Relaxed structures: Fe2Ni

Hydrostatic pressure was applied to Fe2Ni. The atoms and the lattice relaxed at each pressure.

Fe2Ni (I4/mmm), spin-polarized, relaxed in PBE (GPAW):
{"group": "I4/mmm", "cell": {"a": 2.498, "c": 11.1}, "sites": [["Fe", "4e", 0, 0, 0.3375], ["Ni", "2a", 0, 0, 0]]}

Fe2Ni (I4/mmm), spin-polarized, relaxed in r2SCAN (VASP):
{"group": "I4/mmm", "cell": {"a": 2.495, "c": 11.004}, "sites": [["Fe", "4e", 0, 0, 0.3387], ["Ni", "2a", 0, 0, 0]]}

Fe2Ni (I4/mmm), spin-polarized, relaxed in WC (SIESTA):
{"group": "I4/mmm", "cell": {"a": 2.454, "c": 10.953}, "sites": [["Fe", "4e", 0, 0, 0.3374], ["Ni", "2a", 0, 0, 0]]}

Fe2Ni (I4/mmm), at 1.5 GPa, spin-polarized, relaxed in PBE (GPAW):
{"group": "I4/mmm", "cell": {"a": 2.488, "c": 11.081}, "sites": [["Fe", "4e", 0, 0, 0.3374], ["Ni", "2a", 0, 0, 0]]}

Fe2Ni (I4/mmm), at 1.5 GPa, spin-polarized, relaxed in PBEsol (VASP):
{"group": "I4/mmm", "cell": {"a": 2.431, "c": 10.938}, "sites": [["Fe", "4e", 0, 0, 0.3369], ["Ni", "2a", 0, 0, 0]]}

Fe2Ni (I4/mmm), at 1.5 GPa, spin-polarized, relaxed in WC (SIESTA):
{"group": "I4/mmm", "cell": {"a": 2.447, "c": 10.938}, "sites": [["Fe", "4e", 0, 0, 0.3373], ["Ni", "2a", 0, 0, 0]]}

Fe2Ni (I4/mmm), at 3 GPa, spin-polarized, relaxed in PBE (GPAW):
{"group": "I4/mmm", "cell": {"a": 2.48, "c": 11.063}, "sites": [["Fe", "4e", 0, 0, 0.3373], ["Ni", "2a", 0, 0, 0]]}

Fe2Ni (I4/mmm), at 3 GPa, spin-polarized, relaxed in PBEsol (VASP):
{"group": "I4/mmm", "cell": {"a": 2.424, "c": 10.919}, "sites": [["Fe", "4e", 0, 0, 0.3368], ["Ni", "2a", 0, 0, 0]]}

Fe2Ni (I4/mmm), at 3 GPa, spin-polarized, relaxed in WC (SIESTA):
{"group": "I4/mmm", "cell": {"a": 2.439, "c": 10.924}, "sites": [["Fe", "4e", 0, 0, 0.3373], ["Ni", "2a", 0, 0, 0]]}

Fe2Ni (I4/mmm), at 4.5 GPa, spin-polarized, relaxed in PBE (GPAW):
{"group": "I4/mmm", "cell": {"a": 2.472, "c": 11.042}, "sites": [["Fe", "4e", 0, 0, 0.3372], ["Ni", "2a", 0, 0, 0]]}

Fe2Ni (I4/mmm), at 4.5 GPa, spin-polarized, relaxed in PBEsol (VASP):
{"group": "I4/mmm", "cell": {"a": 2.418, "c": 10.901}, "sites": [["Fe", "4e", 0, 0, 0.3368], ["Ni", "2a", 0, 0, 0]]}

Fe2Ni (I4/mmm), at 4.5 GPa, spin-polarized, relaxed in r2SCAN (VASP):
{"group": "I4/mmm", "cell": {"a": 2.474, "c": 10.934}, "sites": [["Fe", "4e", 0, 0, 0.3385], ["Ni", "2a", 0, 0, 0]]}

Fe2Ni (I4/mmm), at 4.5 GPa, spin-polarized, relaxed in WC (SIESTA):
{"group": "I4/mmm", "cell": {"a": 2.431, "c": 10.907}, "sites": [["Fe", "4e", 0, 0, 0.3371], ["Ni", "2a", 0, 0, 0]]}
